Relaxed structures: Ba4SrAu5

Films of Ba4SrAu5 with (110) faces were cut to different thicknesses. Each has the bulk's composition, and bare surfaces. The in-plane lattice was held at the bulk's, and all atoms relaxed.

Ba4SrAu5 (P4/mmm), relaxed in PBEsol:
{"group": "P4/mmm", "cell": {"a": 3.894, "c": 19.309}, "sites": [["Au", "1d", 0.5, 0.5, 0.5], ["Au", "2h", 0.5, 0.5, 0.0901], ["Au", "2h", 0.5, 0.5, 0.2966], ["Ba", "2g", 0, 0, 0.1951], ["Ba", "2g", 0, 0, 0.3984], ["Sr", "1a", 0, 0, 0]]}

The (110) surface of Ba4SrAu5 (P4/mmm), 5.5 Å film, relaxed in r2SCAN:
20
Lattice="19.6804 0 0 0 5.6033 0 0 0 15.7535" pbc="T T F"
Ba 3.866 2.802 6.37
Ba 7.848 2.802 6.355
Ba 11.832 2.802 6.355
Ba 15.815 2.802 6.37
Sr 0 2.802 6.471
Au 1.844 0 6.845
Au 17.836 0 6.845
Au 5.863 0 6.879
Au 9.84 0 6.874
Au 13.818 0 6.879
Au 1.844 2.802 8.909
Au 5.863 2.802 8.874
Au 9.84 2.802 8.879
Au 13.818 2.802 8.874
Au 17.836 2.802 8.909
Sr 0 0 9.282
Ba 3.866 0 9.383
Ba 7.848 0 9.399
Ba 11.832 0 9.399
Ba 15.815 0 9.383

The (110) surface of Ba4SrAu5 (P4/mmm), 5.5 Å film, relaxed in PBEsol:
20
Lattice="19.3088 0 0 0 5.507 0 0 0 15.7535" pbc="T T F"
Ba 3.802 2.753 6.373
Ba 7.704 2.753 6.357
Ba 11.605 2.753 6.357
Ba 15.507 2.753 6.373
Sr 0 2.753 6.455
Au 1.819 0 6.898
Au 5.761 0 6.927
Au 9.654 0 6.92
Au 13.547 0 6.927
Au 17.49 0 6.898
Au 5.761 2.753 8.826
Au 9.654 2.753 8.834
Au 13.547 2.753 8.826
Au 1.819 2.753 8.856
Au 17.49 2.753 8.856
Sr 0 0 9.299
Ba 3.802 0 9.381
Ba 7.704 0 9.397
Ba 11.605 0 9.397
Ba 15.507 0 9.381

The (110) surface of Ba4SrAu5 (P4/mmm), 8.3 Å film, relaxed in r2SCAN:
30
Lattice="19.6804 0 0 0 5.6033 0 0 0 18.507" pbc="T T F"
Ba 3.87 2.802 6.404
Ba 7.853 2.802 6.41
Ba 11.828 2.802 6.41
Ba 15.81 2.802 6.404
Au 5.861 0 6.6
Au 9.84 0 6.624
Au 13.819 0 6.6
Sr 0 2.802 6.643
Au 1.766 0 6.656
Au 17.914 0 6.656
Sr 0 0 9.253
Ba 3.879 0 9.253
Ba 7.834 0 9.253
Ba 11.846 0 9.253
Ba 15.802 0 9.253
Au 1.916 2.802 9.253
Au 5.845 2.802 9.253
Au 9.84 2.802 9.253
Au 13.836 2.802 9.253
Au 17.765 2.802 9.253
Au 1.766 0 11.851
Au 5.861 0 11.907
Au 9.84 0 11.883
Au 13.819 0 11.907
Au 17.914 0 11.851
Sr 0 2.802 11.864
Ba 3.87 2.802 12.103
Ba 7.853 2.802 12.097
Ba 11.828 2.802 12.097
Ba 15.81 2.802 12.103

The (110) surface of Ba4SrAu5 (P4/mmm), 8.3 Å film, relaxed in PBEsol:
30
Lattice="19.3088 0 0 0 5.507 0 0 0 18.507" pbc="T T F"
Ba 3.803 2.753 6.446
Ba 15.506 2.753 6.446
Ba 7.706 2.753 6.452
Ba 11.603 2.753 6.452
Sr 0 2.753 6.642
Au 1.745 0 6.697
Au 5.753 0 6.657
Au 9.654 0 6.678
Au 13.556 0 6.657
Au 17.564 0 6.697
Sr 0 0 9.253
Ba 3.806 0 9.253
Ba 7.688 0 9.253
Ba 11.621 0 9.253
Ba 15.503 0 9.253
Au 1.872 2.753 9.253
Au 5.735 2.753 9.253
Au 9.654 2.753 9.253
Au 13.574 2.753 9.253
Au 17.437 2.753 9.253
Au 1.745 0 11.81
Au 9.654 0 11.829
Au 17.564 0 11.81
Au 5.753 0 11.85
Au 13.556 0 11.85
Sr 0 2.753 11.865
Ba 3.803 2.753 12.061
Ba 7.706 2.753 12.055
Ba 11.603 2.753 12.055
Ba 15.506 2.753 12.061

The (110) surface of Ba4SrAu5 (P4/mmm), 11.0 Å film, relaxed in r2SCAN:
40
Lattice="19.6804 0 0 0 5.6033 0 0 0 21.2605" pbc="T T F"
Ba 3.851 2.802 6.338
Ba 7.849 2.802 6.299
Ba 11.831 2.802 6.299
Ba 15.829 2.802 6.338
Au 5.862 0 6.63
Au 9.84 0 6.622
Au 13.818 0 6.63
Sr 0 2.802 6.56
Au 1.731 0 6.709
Au 17.95 0 6.709
Au 5.864 2.802 9.01
Au 9.84 2.802 9.014
Au 13.817 2.802 9.01
Au 1.864 2.802 9.12
Au 17.816 2.802 9.12
Sr 0 0 9.342
Ba 3.869 0 9.251
Ba 7.855 0 9.253
Ba 11.826 0 9.253
Ba 15.811 0 9.251
Sr 0 2.802 11.918
Ba 3.869 2.802 12.01
Ba 7.855 2.802 12.007
Ba 11.826 2.802 12.007
Ba 15.811 2.802 12.01
Au 1.864 0 12.14
Au 17.816 0 12.14
Au 9.84 0 12.246
Au 5.864 0 12.25
Au 13.817 0 12.25
Au 1.731 2.802 14.551
Au 5.862 2.802 14.631
Au 9.84 2.802 14.639
Au 13.818 2.802 14.631
Au 17.95 2.802 14.551
Sr 0 0 14.7
Ba 3.851 0 14.922
Ba 15.829 0 14.922
Ba 7.849 0 14.962
Ba 11.831 0 14.962

The (110) surface of Ba4SrAu5 (P4/mmm), 11.0 Å film, relaxed in PBEsol:
40
Lattice="19.3088 0 0 0 5.507 0 0 0 21.2605" pbc="T T F"
Ba 3.782 2.753 6.393
Ba 7.702 2.753 6.352
Ba 11.607 2.753 6.352
Ba 15.527 2.753 6.393
Sr 0 2.753 6.558
Au 5.759 0 6.744
Au 9.654 0 6.74
Au 13.55 0 6.744
Au 1.701 0 6.789
Au 17.607 0 6.789
Au 5.755 2.753 8.998
Au 9.654 2.753 8.995
Au 13.554 2.753 8.998
Au 1.827 2.753 9.095
Au 17.481 2.753 9.095
Ba 3.796 0 9.292
Ba 7.706 0 9.303
Ba 11.603 0 9.303
Ba 15.513 0 9.292
Sr 0 0 9.369
Sr 0 2.753 11.892
Ba 3.796 2.753 11.968
Ba 7.706 2.753 11.957
Ba 11.603 2.753 11.957
Ba 15.513 2.753 11.968
Au 1.827 0 12.165
Au 17.481 0 12.165
Au 5.755 0 12.263
Au 9.654 0 12.265
Au 13.554 0 12.263
Au 1.701 2.753 14.472
Au 5.759 2.753 14.516
Au 9.654 2.753 14.521
Au 13.55 2.753 14.516
Au 17.607 2.753 14.472
Sr 0 0 14.703
Ba 3.782 0 14.867
Ba 7.702 0 14.909
Ba 11.607 0 14.909
Ba 15.527 0 14.867
